Crystal record: TaHfC2 (P63mc)

This crystal was derived from TaSiC2 (P63mc; itself made from SiC by substitution) by replacing Si by Hf.

Method
Structure relaxed by PBE in the program VASP. Relaxed separately: the machine-learned potential PET-MAD-S 1.6.

Computing times, on virtual CPUs of a shared server
Method | k-points | One run
PBE (VASP) | 12×12×3 | 74 s on 1 CPU
r2SCAN (VASP) | 12×12×3 | 3.7 min on 1 CPU
PET-MAD-S 1.6 | n/a | under 1 s on 1 CPU
One run is the wall time to compute the 8-atom cell from scratch, at fixed geometry with those k-points, plus any analysis of its bands, orbitals and charges, which differs between methods.

The cell's proportions changed by 24% as it relaxed. The density of states is a broadened average over interpolated bands, and can be 20% or more from the value at the Fermi level itself. The formation energy's elemental references include diamond-cubic C.

Structure
data_TaHfC2
_symmetry_space_group_name_H-M 'P63mc'
_symmetry_Int_Tables_number 186
_cell_length_a 3.644
_cell_length_b 3.644
_cell_length_c 10.222
_cell_angle_alpha 90
_cell_angle_beta 90
_cell_angle_gamma 120
loop_
_atom_site_label
_atom_site_fract_x
_atom_site_fract_y
_atom_site_fract_z
C1 0.3333 0.6667 0.251
C2 0 0 0.4757
Hf1 0 0 0.2032
Ta1 0.3333 0.6667 0.4461

Properties
Formation energy (eV/atom): PBE gives −0.320, PET-MAD-S 1.6 gives −0.454
Volume per atom (Å³): PBE gives 14.69, PET-MAD-S 1.6 gives 14.82
Bulk modulus (GPa): PET-MAD-S 1.6 gives 189
Density of states at E_F (states/eV per atom): PBE gives 0.39

It has no band gap in PBE, and the states at the Fermi level are mainly Ta d and Hf d. With 16×16×4 k-points in place of 12×12×3, PBE gives a density of states at E_F of 0.45 states/eV per atom.

Experiment
A sample of this composition has been made, with a cell that fits Fm-3m (Deadmore, 1966).

Stability
At 0 K, PET-MAD-S 1.6 finds no imaginary vibration in a supercell of 32 atoms.